Relaxed structures: CI3F

Hydrostatic pressure was applied to CI3F. The atoms and the lattice relaxed at each pressure.

CI3F (Pnma), relaxed in r2SCAN+rVV10:
{"group": "Pnma", "cell": {"a": 8.723, "b": 10.488, "c": 6.806}, "sites": [["C", "4c", 0.067, 0.75, 0.8964], ["F", "4c", 0.0787, 0.25, 0.0369], ["I", "4c", 0.2169, 0.75, 0.1521], ["I", "8d", 0.1012, 0.5778, 0.7254]]}

CI3F (Pnma), at 1.5 GPa, relaxed in r2SCAN+D3(BJ):
{"group": "Pnma", "cell": {"a": 8.388, "b": 10.251, "c": 6.648}, "sites": [["C", "4c", 0.0604, 0.75, 0.8958], ["F", "4c", 0.0916, 0.25, 0.0362], ["I", "4c", 0.215, 0.75, 0.1564], ["I", "8d", 0.0952, 0.5741, 0.7222]]}

CI3F (Pnma), at 1.5 GPa, relaxed in rVV10:
{"group": "Pnma", "cell": {"a": 8.295, "b": 10.249, "c": 6.651}, "sites": [["C", "4c", 0.0599, 0.75, 0.8945], ["F", "4c", 0.0972, 0.25, 0.0363], ["I", "4c", 0.2172, 0.75, 0.1595], ["I", "8d", 0.0945, 0.571, 0.7202]]}

CI3F (Pnma), at 1.5 GPa, relaxed in r2SCAN+rVV10:
{"group": "Pnma", "cell": {"a": 8.319, "b": 10.219, "c": 6.63}, "sites": [["C", "4c", 0.0601, 0.75, 0.8959], ["F", "4c", 0.0934, 0.25, 0.0363], ["I", "4c", 0.2154, 0.75, 0.1576], ["I", "8d", 0.0954, 0.5733, 0.7223]]}

CI3F (Pnma), at 3 GPa, relaxed in r2SCAN+D3(BJ):
{"group": "Pnma", "cell": {"a": 8.129, "b": 10.08, "c": 6.542}, "sites": [["C", "4c", 0.0582, 0.75, 0.895], ["F", "4c", 0.0992, 0.25, 0.0367], ["I", "4c", 0.2158, 0.75, 0.1596], ["I", "8d", 0.094, 0.5711, 0.721]]}

CI3F (Pnma), at 3 GPa, relaxed in rVV10:
{"group": "Pnma", "cell": {"a": 8.072, "b": 10.112, "c": 6.561}, "sites": [["C", "4c", 0.0587, 0.75, 0.8937], ["F", "4c", 0.1035, 0.25, 0.0374], ["I", "4c", 0.2179, 0.75, 0.1624], ["I", "8d", 0.0943, 0.5685, 0.7197]]}

CI3F (Pnma), at 3 GPa, relaxed in r2SCAN+rVV10:
{"group": "Pnma", "cell": {"a": 8.081, "b": 10.061, "c": 6.53}, "sites": [["C", "4c", 0.0578, 0.75, 0.8951], ["F", "4c", 0.1008, 0.25, 0.0369], ["I", "4c", 0.2158, 0.75, 0.1607], ["I", "8d", 0.094, 0.5706, 0.7212]]}

CI3F (Pnma), at 4.5 GPa, relaxed in r2SCAN+D3(BJ):
{"group": "Pnma", "cell": {"a": 7.947, "b": 9.959, "c": 6.465}, "sites": [["C", "4c", 0.0572, 0.75, 0.8942], ["F", "4c", 0.1044, 0.25, 0.0376], ["I", "4c", 0.2164, 0.75, 0.1619], ["I", "8d", 0.0937, 0.5689, 0.7204]]}

CI3F (Pnma), at 4.5 GPa, relaxed in rVV10:
{"group": "Pnma", "cell": {"a": 7.909, "b": 10.011, "c": 6.488}, "sites": [["C", "4c", 0.0581, 0.75, 0.8929], ["F", "4c", 0.1081, 0.25, 0.0387], ["I", "4c", 0.2183, 0.75, 0.1647], ["I", "8d", 0.0944, 0.5666, 0.7195]]}

CI3F (Pnma), at 4.5 GPa, relaxed in r2SCAN+rVV10:
{"group": "Pnma", "cell": {"a": 7.91, "b": 9.946, "c": 6.454}, "sites": [["C", "4c", 0.057, 0.75, 0.8942], ["F", "4c", 0.1056, 0.25, 0.038], ["I", "4c", 0.2165, 0.75, 0.1628], ["I", "8d", 0.0939, 0.5684, 0.7206]]}

CI3F (Pnma), at 6 GPa, relaxed in r2SCAN+D3(BJ):
{"group": "Pnma", "cell": {"a": 7.804, "b": 9.863, "c": 6.402}, "sites": [["C", "4c", 0.0567, 0.75, 0.8934], ["F", "4c", 0.1083, 0.25, 0.0387], ["I", "4c", 0.2171, 0.75, 0.1637], ["I", "8d", 0.0939, 0.567, 0.7202]]}

CI3F (Pnma), at 6 GPa, relaxed in r2SCAN+rVV10:
{"group": "Pnma", "cell": {"a": 7.774, "b": 9.858, "c": 6.391}, "sites": [["C", "4c", 0.0568, 0.75, 0.8932], ["F", "4c", 0.1091, 0.25, 0.0392], ["I", "4c", 0.2174, 0.75, 0.1645], ["I", "8d", 0.0944, 0.5667, 0.7203]]}
